Relaxed structures from a DFT study of interstitial Cl in LiTaO3 (R3c)

They can include metastable forms and reference structures, such as a clean host or a free molecule. Learned potentials proposed many of the starting structures, and made any amorphous part.

A periodic cell (ClLi38O114Ta38, charge +1), relaxed in r2SCAN:
191
Lattice="7.706 10.3812 4.6005 12.8434 -1.483 -4.6005 -5.1374 11.8642 -4.6005" pbc="T T T"
Li 7.7 10.377 -9.177
O 8.341 8.958 -7.522
O 6.129 10.534 -7.513
O 8.608 11.663 -7.53
Li 5.114 8.894 -6.867
Li 10.253 8.919 -6.881
Li 7.68 13.339 -6.91
Ta 10.227 5.953 -6.219
Ta 2.564 10.377 -6.174
Ta 7.694 10.401 -6.179
Ta 10.206 14.768 -6.107
O 12.123 2.979 -5.252
O 11.915 5.736 -5.294
O 9.274 4.622 -5.225
O 6.782 5.729 -5.229
O 4.497 7.466 -5.209
O 9.628 7.481 -5.223
O 1.546 9.068 -5.217
O 6.702 9.066 -5.214
O 11.848 9.071 -5.211
O -0.914 10.187 -5.218
O 4.209 10.167 -5.212
O 9.343 10.199 -5.234
O 1.923 11.918 -5.217
O 7.038 11.936 -5.225
O 12.188 11.932 -5.223
O 9.267 13.433 -5.204
O 4.148 13.509 -5.218
O 11.881 14.631 -5.208
O 6.832 14.707 -5.227
O 11.864 17.949 -5.156
O 9.479 16.23 -5.061
Li 10.218 2.943 -4.566
Li 2.568 7.433 -4.57
Li 7.702 7.417 -4.627
Li 12.84 7.396 -4.552
Li -0.001 11.882 -4.579
Li 5.116 11.855 -4.567
Li 12.845 16.298 -4.563
Li 10.277 11.843 -4.528
Ta 12.815 4.411 -4.105
Li 7.706 16.292 -4.098
Ta 10.265 -0.013 -3.875
Ta 7.703 4.472 -3.893
Ta -0.007 8.934 -3.861
Ta 5.159 8.905 -3.879
Ta 10.302 8.928 -3.903
Ta -2.584 13.349 -3.881
Ta 2.566 13.347 -3.878
Ta 7.673 13.347 -3.854
Ta 12.831 13.355 -3.867
Ta 10.252 17.787 -3.893
Ta 15.386 17.827 -3.892
O 8.376 6.011 -2.954
O 13.188 6.022 -2.974
O 8.62 -0.212 -2.915
O 5.788 1.537 -2.922
O 10.915 1.518 -2.911
O 3.577 3.125 -2.901
O 8.728 3.152 -2.923
O 13.8 3.187 -2.883
O 11.252 4.208 -2.92
O 6.067 4.253 -2.923
Cl 15.418 5.424 -2.922
O 3.223 5.981 -2.932
O 1.024 7.611 -2.924
O 6.153 7.581 -2.911
O 11.206 7.647 -2.855
O -1.658 8.725 -2.915
O 3.498 8.689 -2.906
O 13.783 8.674 -2.899
O 8.611 8.75 -2.938
O 5.784 10.443 -2.927
O 0.652 10.454 -2.909
O 10.914 10.474 -2.947
O 16.033 10.497 -2.949
O -1.573 12.036 -2.916
O 3.571 12.027 -2.931
O 8.686 12.045 -2.906
O 13.822 12.038 -2.906
O 0.912 13.162 -2.922
O 6.026 13.161 -2.927
O 11.18 13.162 -2.92
O 16.316 13.165 -2.91
O -1.972 14.897 -2.912
O 3.218 14.884 -2.929
O 8.309 14.861 -2.862
O 13.481 14.893 -2.93
O 1.031 16.46 -2.946
O 6.145 16.492 -2.873
O 11.271 16.474 -2.906
O 16.407 16.482 -2.939
O 3.509 17.593 -2.927
O 8.631 17.573 -2.85
O 13.765 17.599 -2.912
O 10.888 19.308 -2.903
Li 5.134 5.937 -2.384
Li 0.024 5.96 -2.431
Li 7.706 1.483 -2.268
Li 10.302 5.913 -2.316
Li 2.585 10.4 -2.28
Li 7.698 10.437 -2.258
Li 12.838 10.396 -2.251
Li 10.253 14.835 -2.265
Li 15.386 14.842 -2.276
Li -0.02 14.866 -2.269
Li 7.725 19.284 -2.252
Li 5.128 14.851 -2.241
Ta -0.004 2.911 -1.62
Ta 5.158 2.959 -1.584
Ta 10.27 2.957 -1.593
Li 12.81 4.476 -1.568
Ta 2.597 7.429 -1.599
Ta 12.853 7.435 -1.57
Ta 17.946 7.394 -1.56
Ta 7.798 7.49 -1.649
Ta -0.004 11.896 -1.587
Ta 5.13 11.878 -1.577
Ta 10.281 11.873 -1.571
Ta 15.404 11.869 -1.573
Ta 2.576 16.314 -1.571
Ta 12.82 16.316 -1.583
Ta 5.144 20.762 -1.58
Ta 7.7 16.327 -1.484
O 1.526 6.017 -0.767
O 6.837 6.059 -0.66
O 4.259 7.169 -0.651
O 4.107 10.555 -0.667
O 1.93 0.054 -0.622
O 4.133 1.668 -0.605
O 1.629 2.766 -0.619
O 6.81 2.757 -0.634
O 4.535 4.506 -0.623
O 9.662 4.502 -0.627
O 11.906 6.015 -0.605
O 9.397 7.222 -0.637
O 14.449 7.213 -0.556
O 1.94 8.921 -0.586
O 7.068 8.932 -0.611
O 17.334 8.93 -0.592
O 12.175 8.96 -0.616
O 9.28 10.546 -0.634
O 14.401 10.54 -0.625
O 19.544 10.532 -0.617
O 6.78 11.649 -0.625
O 17.048 11.646 -0.614
O 1.642 11.689 -0.629
O 11.925 11.671 -0.619
O 4.483 13.404 -0.62
O 9.633 13.408 -0.619
O 14.772 13.407 -0.612
O 1.55 15.01 -0.621
O 6.703 14.977 -0.579
O 11.844 14.987 -0.609
O 4.22 16.099 -0.623
O 9.356 16.121 -0.576
O 1.926 17.849 -0.631
O 7.036 17.847 -0.561
O 4.135 19.447 -0.625
O 1.659 20.557 -0.635
Li 2.631 4.391 -0.051
Li 7.812 4.382 0.037
Li 5.107 8.929 0.049
Li 10.281 8.92 0.049
Li 7.71 13.338 0.008
Li 12.856 13.35 0.029
Li 5.108 17.802 0.025
Li 15.402 8.896 0.062
Li 2.561 13.37 0.051
Ta 5.383 5.951 0.572
Ta 10.293 5.937 0.724
Ta 2.565 10.428 0.704
Ta 7.704 10.364 0.722
Ta 12.841 10.38 0.722
Ta 5.121 14.824 0.742
Ta 10.28 14.817 0.733
O 3.68 5.627 1.725
O 5.783 7.472 1.656
O 10.941 7.468 1.676
O 8.737 9.054 1.666
O 13.844 9.069 1.684
O 3.73 9.295 1.652
O 6.131 10.192 1.737
O 11.199 10.188 1.687
O 8.372 11.917 1.67
O 6.12 13.483 1.68
O 8.621 14.611 1.675
O 5.769 16.369 1.668
Li 5.107 11.836 2.332
Li 10.294 11.859 2.337
Li 7.725 7.439 2.366

A periodic cell (ClLi38O114Ta38, charge +3), relaxed in r2SCAN:
191
Lattice="7.706 10.3812 4.6005 12.8434 -1.483 -4.6005 -5.1374 11.8642 -4.6005" pbc="T T T"
O 8.407 8.888 -7.53
O 6.157 10.559 -7.542
O 8.625 11.658 -7.511
Li 7.753 13.369 -6.959
Li 5.108 8.879 -6.874
Li 10.351 8.851 -6.87
Ta 7.793 10.218 -6.383
Ta 2.516 10.341 -6.422
Ta 10.282 5.935 -6.183
Ta 10.262 14.808 -6.205
O 11.951 5.745 -5.259
O 6.862 12.074 -5.279
O 9.203 13.489 -5.256
O 12.215 3.038 -5.235
O 9.296 4.61 -5.213
O 6.812 5.709 -5.225
O 4.518 7.413 -5.191
O 9.621 7.477 -5.241
O 11.81 9.05 -5.244
O 1.544 9.126 -5.223
O 6.666 9.142 -5.237
O 4.054 9.966 -5.242
O -0.94 10.188 -5.217
O 9.3 10.216 -5.216
O 2.045 11.863 -5.196
O 12.185 11.898 -5.219
Cl 5.231 11.998 -5.213
O 4.444 13.42 -5.181
O 11.897 14.597 -5.235
O 6.818 14.701 -5.219
O 9.615 16.349 -5.232
O 11.842 17.939 -5.235
Li 10.298 2.961 -4.713
Li 2.571 7.432 -4.629
Li 7.713 7.401 -4.553
Li 12.842 7.439 -4.564
Li -0.029 11.84 -4.61
Li 10.242 11.876 -4.572
Li 12.798 16.277 -4.582
Li 7.7 16.402 -4.552
Ta 12.964 4.498 -3.981
Ta 15.377 17.672 -3.964
Ta 10.298 0.036 -3.934
Ta 7.733 4.459 -3.874
Ta -0.002 8.918 -3.875
Ta 5.174 8.897 -3.883
Ta 10.239 8.909 -3.877
Li 2.597 10.365 -3.887
Ta -2.55 13.331 -3.906
Ta 12.84 13.347 -3.875
Ta 10.265 17.741 -3.921
Ta 2.469 13.309 -3.835
Ta 7.743 13.496 -3.812
O 10.943 1.583 -2.956
O 11.232 4.375 -2.965
O 13.501 6.009 -2.952
O 8.688 12.065 -2.952
O 10.936 19.328 -3.008
O 8.629 -0.175 -2.941
O 5.774 1.516 -2.937
O 3.601 3.142 -2.91
O 8.748 3.132 -2.889
O 13.842 3.143 -2.95
O 6.095 4.227 -2.903
O 3.237 6.01 -2.933
O 8.359 5.992 -2.926
O 6.128 7.549 -2.928
O 1.013 7.6 -2.927
O 11.27 7.606 -2.938
O -1.638 8.711 -2.915
O 8.6 8.694 -2.932
O 13.755 8.714 -2.902
O 3.459 8.796 -2.912
O 5.787 10.394 -2.88
O 10.888 10.447 -2.942
O 16.073 10.438 -2.895
O 0.745 10.454 -2.938
O -1.549 12.004 -2.939
O 3.467 11.954 -2.885
O 13.843 12.025 -2.916
O 16.331 13.143 -2.92
O 0.878 13.185 -2.909
O 6.11 13.202 -2.865
O 11.188 13.151 -2.932
O 3.236 14.839 -2.948
O -1.945 14.863 -2.921
O 8.436 14.943 -2.885
O 13.497 14.875 -2.943
O 1.009 16.451 -2.941
O 6.174 16.488 -2.929
O 11.292 16.478 -2.927
O 16.423 16.462 -2.935
O 3.486 17.568 -2.932
O 8.636 17.617 -2.916
O 13.782 17.594 -2.914
Li 7.67 1.515 -2.367
Li 5.152 5.911 -2.265
Li 15.422 5.933 -2.276
Li -0.01 5.954 -2.347
Li 10.258 6.072 -2.277
Li 7.703 10.391 -2.271
Li 12.819 10.39 -2.302
Li 15.418 14.818 -2.261
Li 5.157 14.854 -2.262
Li 7.656 19.274 -2.264
Li 10.336 14.848 -2.218
Li -0.037 14.863 -2.229
Li 2.561 10.426 -1.82
Ta 10.438 3.185 -1.749
Ta 0.025 2.996 -1.603
Ta 5.156 2.956 -1.597
Ta 7.69 7.416 -1.569
Ta 12.833 7.423 -1.585
Ta 17.997 7.402 -1.572
Ta 2.616 7.475 -1.621
Ta 5.14 11.875 -1.613
Ta 10.241 11.884 -1.602
Ta 15.392 11.877 -1.576
Ta 2.581 16.25 -1.627
Ta 12.867 16.307 -1.574
Ta 5.125 20.758 -1.587
Ta -0.03 11.852 -1.549
Ta 7.713 16.36 -1.542
O 6.872 2.673 -0.675
O 1.911 0.044 -0.618
O 4.153 1.637 -0.613
O 1.658 2.75 -0.626
O 4.533 4.473 -0.618
O 9.62 4.47 -0.619
O 1.614 6.105 -0.648
O 6.702 6.083 -0.621
O 11.815 6.097 -0.646
O 4.228 7.21 -0.627
O 9.345 7.199 -0.628
O 14.478 7.195 -0.641
O 7.051 8.94 -0.613
O 17.359 8.948 -0.616
O 1.95 8.956 -0.596
O 12.172 8.953 -0.64
O 14.403 10.542 -0.623
O 4.117 10.586 -0.588
O 9.246 10.558 -0.649
O 19.547 10.566 -0.637
O 1.616 11.65 -0.584
O 6.758 11.654 -0.619
O 11.905 11.665 -0.642
O 17.06 11.662 -0.628
O 4.497 13.407 -0.638
O 9.636 13.414 -0.621
O 14.778 13.398 -0.603
O 1.555 14.971 -0.643
O 6.718 15.023 -0.616
O 11.848 14.979 -0.632
O 4.213 16.101 -0.645
O 9.365 16.138 -0.599
O 1.903 17.803 -0.633
O 7.062 17.883 -0.611
O 4.122 19.424 -0.64
O 1.661 20.548 -0.608
Li 15.415 8.882 -0.18
Li 2.615 4.425 0.006
Li 7.71 4.428 -0.013
Li 5.136 8.925 0.016
Li 10.242 8.902 0.017
Li 2.574 13.338 0.028
Li 7.701 13.356 0.025
Li 12.852 13.358 0.019
Li 5.14 17.786 0.034
Ta 5.144 5.93 0.724
Ta 10.27 5.931 0.724
Ta 7.696 10.392 0.715
Ta 12.782 10.411 0.667
Ta 5.127 14.828 0.712
Ta 10.302 14.854 0.721
Ta 2.582 10.388 0.796
O 13.78 9.029 1.637
O 3.487 5.703 1.671
O 5.789 7.449 1.692
O 10.905 7.46 1.677
O 3.574 9.052 1.708
O 8.709 9.067 1.666
O 6.062 10.167 1.69
O 11.177 10.183 1.672
O 8.347 11.923 1.67
O 6.153 13.527 1.673
O 8.651 14.639 1.683
O 5.768 16.378 1.659
Li 7.721 7.415 2.262
Li 5.157 11.871 2.29
Li 10.265 11.876 2.309
Li 7.69 10.394 4.472

A periodic cell (ClLi38O114Ta38, charge +5), relaxed in r2SCAN:
191
Lattice="7.706 10.3812 4.6005 12.8434 -1.483 -4.6005 -5.1374 11.8642 -4.6005" pbc="T T T"
O 8.244 9.019 -7.566
O 8.608 11.64 -7.515
O 5.873 10.719 -7.379
Li 5.051 8.779 -6.779
Li 7.856 13.334 -6.782
Cl 5.161 11.859 -6.528
Ta 10.254 14.859 -6.182
Ta 10.234 5.994 -6.149
Ta 2.446 10.267 -6.129
Ta 7.901 10.318 -6.122
O 4.222 10.225 -5.272
O 7.016 11.886 -5.287
O 4.177 13.477 -5.276
O 12.175 2.939 -5.185
O 9.223 4.651 -5.235
O 6.773 5.732 -5.19
O 11.884 5.697 -5.2
O 4.503 7.491 -5.238
O 9.596 7.484 -5.165
O 1.567 8.975 -5.176
O 6.718 9.095 -5.233
O -0.906 10.169 -5.185
O 1.948 11.888 -5.232
O 12.201 11.918 -5.224
O 9.24 13.507 -5.239
O 6.748 14.613 -5.236
O 11.913 14.639 -5.21
O 9.623 16.355 -5.189
O 11.832 17.953 -5.222
O 11.877 9.04 -5.133
O 9.422 10.246 -5.122
Li 10.263 3.165 -4.682
Li 12.851 7.377 -4.553
Li 12.814 16.315 -4.565
Li 2.597 7.356 -4.525
Li 7.702 7.417 -4.521
Li -0.01 11.866 -4.53
Li 10.311 11.917 -4.517
Li 7.697 16.32 -4.537
Li 5.127 11.865 -4.197
Ta 12.871 4.435 -3.911
Ta 7.7 4.455 -3.865
Ta 5.164 8.88 -3.866
Ta 2.526 13.331 -3.862
Ta -2.559 13.388 -3.866
Ta 7.71 13.38 -3.869
Ta 12.796 13.4 -3.917
Ta 10.274 17.786 -3.859
Ta 15.35 17.759 -3.926
Ta -0.028 8.876 -3.823
Ta 10.303 8.864 -3.834
Li -2.611 10.39 -3.12
O 5.796 1.545 -2.914
O 3.574 3.125 -2.913
O 8.752 3.105 -2.937
O 13.856 3.112 -2.922
O 11.186 4.132 -2.936
O 6.062 4.238 -2.907
O 13.453 5.948 -2.911
O 3.216 5.989 -2.933
O 8.354 5.963 -2.889
O 11.272 7.543 -2.881
O 0.988 7.567 -2.889
O 6.15 7.587 -2.919
O -1.679 8.71 -2.907
O 3.497 8.696 -2.927
O 8.633 8.682 -2.896
O 13.753 8.664 -2.889
O 0.631 10.422 -2.91
O 5.777 10.437 -2.919
O 10.914 10.413 -2.872
O 16.04 10.435 -2.93
O -1.568 12.029 -2.921
O 3.579 12.026 -2.92
O 8.697 12.036 -2.917
O 13.789 12.006 -2.926
O 0.925 13.125 -2.917
O 6.054 13.131 -2.922
O 11.181 13.139 -2.931
O 16.312 13.157 -2.935
O -1.916 14.889 -2.9
O 3.216 14.868 -2.923
O 8.334 14.881 -2.922
O 13.488 14.881 -2.914
O 1.01 16.46 -2.932
O 6.142 16.48 -2.912
O 11.276 16.478 -2.904
O 16.396 16.531 -2.908
O 3.499 17.606 -2.883
O 8.629 17.602 -2.897
O 13.734 17.595 -2.916
O 10.917 19.374 -2.931
O 8.93 -0.059 -2.785
O 10.913 1.199 -2.78
Li 5.156 5.937 -2.281
Li 15.377 5.939 -2.263
Li -0.029 5.998 -2.281
Li 10.273 5.98 -2.276
Li 12.784 10.33 -2.303
Li 2.54 10.393 -2.255
Li 7.711 10.36 -2.27
Li 0 14.807 -2.269
Li 5.155 14.837 -2.26
Li 10.26 14.838 -2.276
Li 15.432 14.862 -2.254
Li 7.679 19.242 -2.275
Li 7.652 1.616 -2.185
Ta 0.095 3.059 -1.703
Ta 15.269 11.917 -1.707
Ta 5.135 2.947 -1.586
Ta 2.584 7.423 -1.583
Ta 12.826 7.377 -1.555
Ta 5.133 11.868 -1.563
Ta 10.26 11.864 -1.582
Ta 2.575 16.285 -1.592
Ta 7.7 16.331 -1.551
Ta 12.863 16.315 -1.579
Ta 5.176 20.78 -1.591
Ta 10.229 3.134 -1.522
Ta 7.729 7.415 -1.549
Ta -0.047 11.824 -1.542
O 17.168 8.897 -0.692
O 19.662 10.427 -0.682
O 17.095 11.827 -0.699
O 1.982 0.036 -0.581
O 4.138 1.652 -0.603
O 6.806 2.739 -0.636
O 1.65 2.752 -0.624
O 4.479 4.486 -0.614
O 9.549 4.535 -0.563
O 1.549 6.083 -0.626
O 6.69 6.094 -0.62
O 11.805 6.057 -0.615
O 4.214 7.199 -0.613
O 9.362 7.221 -0.582
O 14.479 7.153 -0.625
O 1.931 8.943 -0.622
O 7.069 8.947 -0.607
O 12.242 8.934 -0.589
O 4.156 10.568 -0.56
O 9.265 10.551 -0.609
O 14.488 10.56 -0.583
O 1.637 11.641 -0.624
O 6.748 11.663 -0.554
O 11.939 11.657 -0.62
O 4.505 13.363 -0.56
O 9.636 13.399 -0.612
O 14.763 13.399 -0.624
O 1.557 14.999 -0.614
O 6.69 15 -0.613
O 11.851 14.987 -0.612
O 4.211 16.103 -0.616
O 9.355 16.1 -0.62
O 7.047 17.849 -0.597
O 1.92 17.863 -0.635
O 1.592 20.605 -0.601
O 4.147 19.513 -0.55
Li 15.252 8.794 -0.074
Li 5.133 8.899 -0.056
Li 2.563 13.337 -0.069
Li 7.699 13.353 -0.063
Li 2.716 22.155 -0.085
Li 2.563 4.449 0.032
Li 10.294 8.918 -0.005
Ta 17.966 10.386 -0.009
Li 12.857 13.363 0.038
Li 5.113 17.81 0.036
Li 7.645 4.461 0.068
Ta 5.114 5.867 0.681
Ta 2.523 10.375 0.726
Ta 7.725 10.362 0.734
Ta 12.848 10.428 0.682
Ta 10.336 14.837 0.683
Ta 5.141 14.88 0.741
Ta 10.286 5.971 0.78
Li 5.127 11.868 1.285
O 3.486 5.731 1.692
O 5.813 7.427 1.672
O 10.962 7.474 1.71
O 3.563 9.039 1.66
O 8.729 9.053 1.708
O 13.944 9.109 1.667
O 6.056 10.169 1.682
O 11.239 10.176 1.692
O 8.371 11.913 1.677
O 6.147 13.514 1.676
O 8.636 14.674 1.681
O 5.759 16.39 1.704
Li 7.747 7.396 2.299
Li 10.298 11.861 2.334
Ta 5.151 8.758 2.893

A periodic cell (ClLi38O114Ta38, atomic moments summing to 0.9 μB), relaxed in r2SCAN:
191
Lattice="7.706 10.3812 4.6005 12.8434 -1.483 -4.6005 -5.1374 11.8642 -4.6005" pbc="T T T"
Li 7.697 10.361 -9.169
O 8.396 8.998 -7.505
O 6.144 10.537 -7.515
O 8.613 11.663 -7.522
Li 7.708 13.337 -6.858
Li 5.14 8.911 -6.844
Li 10.287 8.906 -6.847
Ta 10.291 5.945 -6.153
Ta 2.575 10.37 -6.182
Ta 7.722 10.378 -6.168
Ta 10.236 14.83 -6.194
O 11.857 17.956 -5.256
O 12.205 3.025 -5.224
O 9.305 4.605 -5.201
O 6.798 5.727 -5.227
O 11.96 5.741 -5.211
O 4.5 7.46 -5.211
O 9.646 7.465 -5.176
O 1.574 9.041 -5.231
O 11.844 9.016 -5.209
O 6.717 9.061 -5.202
O -0.906 10.19 -5.223
O 4.23 10.162 -5.226
O 9.365 10.179 -5.199
O 12.207 11.837 -5.176
O 1.94 11.88 -5.214
O 7.065 11.918 -5.217
O 4.176 13.486 -5.208
O 9.259 13.508 -5.219
O 11.879 14.538 -5.236
O 6.797 14.631 -5.217
O 9.641 16.372 -5.233
Li 12.915 16.255 -4.808
Li 10.29 2.961 -4.561
Li 2.579 7.412 -4.576
Li 7.711 7.412 -4.558
Li 5.157 11.84 -4.558
Li 10.276 11.854 -4.551
Li 7.716 16.319 -4.563
Li 12.853 7.406 -4.534
Li 0.018 11.894 -4.549
Ta 10.28 -0.006 -3.872
Ta 7.727 4.449 -3.896
Ta 12.838 4.459 -3.878
Ta -0.013 8.894 -3.905
Ta 5.139 8.896 -3.873
Ta 10.28 8.895 -3.857
Ta -2.596 13.323 -3.898
Ta 2.609 13.318 -3.88
Ta 7.705 13.341 -3.873
Ta 12.851 13.341 -3.85
Ta 10.3 17.793 -3.885
Ta 15.424 17.814 -3.828
Cl 0.732 15.719 -3.338
O 5.76 1.539 -2.955
O 3.575 3.114 -2.955
O 6.076 4.243 -2.953
O 8.635 -0.202 -2.916
O 10.938 1.535 -2.926
O 8.722 3.131 -2.915
O 13.818 3.123 -2.913
O 11.198 4.247 -2.921
O 3.2 6.001 -2.943
O 8.339 5.974 -2.893
O 13.491 5.987 -2.912
O 0.994 7.565 -2.933
O 6.131 7.565 -2.899
O 11.272 7.571 -2.895
O -1.629 8.699 -2.908
O 3.485 8.701 -2.926
O 8.624 8.691 -2.904
O 13.745 8.703 -2.921
O 0.657 10.392 -2.91
O 5.793 10.42 -2.911
O 10.922 10.43 -2.909
O 16.061 10.443 -2.921
O -1.553 12.042 -2.911
O 3.596 11.989 -2.934
O 8.713 12.023 -2.917
O 13.849 12.016 -2.905
O 0.959 13.044 -2.918
O 6.063 13.137 -2.913
O 11.197 13.145 -2.908
O 16.339 13.151 -2.921
O 3.269 14.808 -2.874
O -2.014 14.866 -2.919
O 8.354 14.88 -2.922
O 13.49 14.873 -2.916
O 6.143 16.471 -2.922
O 11.292 16.473 -2.928
O 3.472 17.55 -2.923
O 8.645 17.586 -2.931
O 13.776 17.638 -2.876
O 10.941 19.326 -2.934
O 16.454 16.545 -2.8
Li 7.672 1.494 -2.271
Li -0.004 5.926 -2.261
Li 5.11 5.894 -2.312
Li 10.269 5.924 -2.257
Li 15.398 5.944 -2.259
Li 2.584 10.376 -2.262
Li 7.712 10.386 -2.254
Li 12.841 10.383 -2.253
Li 10.281 14.833 -2.27
Li 15.43 14.862 -2.307
Li 7.713 19.275 -2.283
Li 5.146 14.827 -2.244
O 0.892 17.481 -2.135
Li -0.386 14.48 -2.005
Ta 10.296 2.942 -1.586
Ta 0.006 2.972 -1.576
Ta 5.118 2.993 -1.619
Ta 2.52 7.432 -1.607
Ta 7.701 7.434 -1.574
Ta 12.847 7.415 -1.567
Ta 17.976 7.446 -1.598
Ta 0.022 11.794 -1.57
Ta 5.146 11.863 -1.569
Ta 10.276 11.865 -1.569
Ta 15.421 11.863 -1.572
Ta 2.587 16.31 -1.556
Ta 7.713 16.309 -1.589
Ta 12.855 16.324 -1.589
Ta 5.138 20.751 -1.58
O 6.851 2.671 -0.774
O 4.458 4.604 -0.802
O 1.919 0.057 -0.638
O 4.145 1.687 -0.603
O 1.657 2.766 -0.631
O 9.649 4.494 -0.637
O 1.573 6.1 -0.622
O 6.708 6.108 -0.557
O 11.839 6.096 -0.604
O 9.339 7.205 -0.602
O 14.496 7.213 -0.615
O 4.19 7.278 -0.619
O 12.195 8.946 -0.618
O 1.914 8.961 -0.626
O 7.075 8.975 -0.628
O 17.342 8.965 -0.615
O 4.137 10.547 -0.607
O 9.28 10.549 -0.605
O 14.419 10.54 -0.618
O 19.56 10.548 -0.612
O 1.668 11.663 -0.618
O 6.799 11.667 -0.622
O 11.929 11.654 -0.629
O 17.072 11.663 -0.619
O 4.506 13.388 -0.609
O 9.628 13.405 -0.627
O 14.782 13.399 -0.625
O 1.568 14.992 -0.597
O 6.716 14.994 -0.615
O 11.846 15.002 -0.624
O 4.244 16.093 -0.633
O 9.359 16.113 -0.63
O 7.055 17.847 -0.635
O 4.171 19.469 -0.571
O 1.644 20.486 -0.642
Li 7.758 4.433 -0.305
O 2.188 17.728 -0.299
Li 2.59 4.462 -0.002
Li 10.271 8.897 0.044
Li 15.415 8.9 0.039
Li 5.144 8.957 -0.001
Li 12.851 13.348 0.012
Li 2.578 13.355 0.023
Li 7.714 13.354 0.041
Li 5.124 17.796 0.049
Ta 10.268 5.917 0.72
Ta 5.079 6.089 0.684
Ta 2.558 10.394 0.735
Ta 7.704 10.404 0.738
Ta 12.842 10.378 0.72
Ta 5.147 14.836 0.731
Ta 10.274 14.84 0.708
O 5.726 7.739 1.484
O 3.448 5.724 1.614
O 10.903 7.452 1.687
O 3.518 9.092 1.725
O 8.699 9.063 1.69
O 13.856 9.056 1.676
O 11.196 10.172 1.679
O 6.069 10.276 1.717
O 8.372 11.933 1.674
O 6.151 13.515 1.684
O 8.635 14.633 1.68
O 5.784 16.371 1.687
Li 7.648 7.44 2.242
Li 10.279 11.864 2.321
Li 5.132 11.907 2.352
